Relaxed structures: Co2Ni2Cu3

A uniaxial stress strained Co2Ni2Cu3 along [001]. Positive strain is tensile. Indices refer to the conventional cell of the ordered crystal (Imm2). The atoms and the rest of the lattice relaxed, so that the only stress is the imposed one.

Co2Ni2Cu3 (Imm2), -0.5% uniaxial strain along [001], spin-polarized, relaxed in r2SCAN:
{"group": "Imm2", "cell": {"a": 2.469, "b": 3.657, "c": 17.067}, "sites": [["Co", "2a", 0, 0, 0.1434], ["Co", "2a", 0, 0, 0.8572], ["Cu", "2a", 0, 0, 0.2859], ["Cu", "2a", 0, 0, 0.4293], ["Cu", "2a", 0, 0, 0.5707], ["Ni", "2a", 0, 0, 0.0001], ["Ni", "2a", 0, 0, 0.7134]]}

Co2Ni2Cu3 (Imm2), -0.5% uniaxial strain along [001], spin-polarized, relaxed in PBEsol:
{"group": "Imm2", "cell": {"a": 2.457, "b": 3.57, "c": 17.169}, "sites": [["Co", "2a", 0, 0, 0.1439], ["Co", "2a", 0, 0, 0.857], ["Cu", "2a", 0, 0, 0.2859], ["Cu", "2a", 0, 0, 0.4289], ["Cu", "2a", 0, 0, 0.5712], ["Ni", "2a", 0, 0, 0.0004], ["Ni", "2a", 0, 0, 0.7127]]}

Co2Ni2Cu3 (Imm2), -1% uniaxial strain along [001], spin-polarized, relaxed in r2SCAN:
{"group": "Imm2", "cell": {"a": 2.468, "b": 3.669, "c": 16.982}, "sites": [["Co", "2a", 0, 0, 0.1433], ["Co", "2a", 0, 0, 0.8572], ["Cu", "2a", 0, 0, 0.2859], ["Cu", "2a", 0, 0, 0.4293], ["Cu", "2a", 0, 0, 0.5707], ["Ni", "2a", 0, 0, 0.0001], ["Ni", "2a", 0, 0, 0.7136]]}

Co2Ni2Cu3 (Imm2), -1% uniaxial strain along [001], spin-polarized, relaxed in PBEsol:
{"group": "Imm2", "cell": {"a": 2.456, "b": 3.582, "c": 17.083}, "sites": [["Co", "2a", 0, 0, 0.1439], ["Co", "2a", 0, 0, 0.857], ["Cu", "2a", 0, 0, 0.2859], ["Cu", "2a", 0, 0, 0.4289], ["Cu", "2a", 0, 0, 0.5712], ["Ni", "2a", 0, 0, 0.0004], ["Ni", "2a", 0, 0, 0.7128]]}

Co2Ni2Cu3 (Imm2), -1.5% uniaxial strain along [001], spin-polarized, relaxed in r2SCAN:
{"group": "Imm2", "cell": {"a": 2.468, "b": 3.681, "c": 16.896}, "sites": [["Co", "2a", 0, 0, 0.1432], ["Co", "2a", 0, 0, 0.8573], ["Cu", "2a", 0, 0, 0.2859], ["Cu", "2a", 0, 0, 0.4292], ["Cu", "2a", 0, 0, 0.5707], ["Ni", "2a", 0, 0, 0.0001], ["Ni", "2a", 0, 0, 0.7137]]}

Co2Ni2Cu3 (Imm2), -1.5% uniaxial strain along [001], spin-polarized, relaxed in PBEsol:
{"group": "Imm2", "cell": {"a": 2.455, "b": 3.594, "c": 16.997}, "sites": [["Co", "2a", 0, 0, 0.1438], ["Co", "2a", 0, 0, 0.857], ["Cu", "2a", 0, 0, 0.286], ["Cu", "2a", 0, 0, 0.4289], ["Cu", "2a", 0, 0, 0.5711], ["Ni", "2a", 0, 0, 0.0004], ["Ni", "2a", 0, 0, 0.7129]]}

Co2Ni2Cu3 (Imm2), -1.5% uniaxial strain along [001], other dimensions held, spin-polarized, relaxed in r2SCAN:
{"group": "Imm2", "cell": {"a": 2.469, "b": 3.645, "c": 16.896}, "sites": [["Co", "2a", 0, 0, 0.1432], ["Co", "2a", 0, 0, 0.8572], ["Cu", "2a", 0, 0, 0.2859], ["Cu", "2a", 0, 0, 0.4292], ["Cu", "2a", 0, 0, 0.5707], ["Ni", "2a", 0, 0, 0.0001], ["Ni", "2a", 0, 0, 0.7136]]}

Co2Ni2Cu3 (Imm2), -1.5% uniaxial strain along [001], other dimensions held, spin-polarized, relaxed in PBEsol:
{"group": "Imm2", "cell": {"a": 2.457, "b": 3.558, "c": 16.997}, "sites": [["Co", "2a", 0, 0, 0.1438], ["Co", "2a", 0, 0, 0.857], ["Cu", "2a", 0, 0, 0.286], ["Cu", "2a", 0, 0, 0.4289], ["Cu", "2a", 0, 0, 0.5712], ["Ni", "2a", 0, 0, 0.0004], ["Ni", "2a", 0, 0, 0.7128]]}
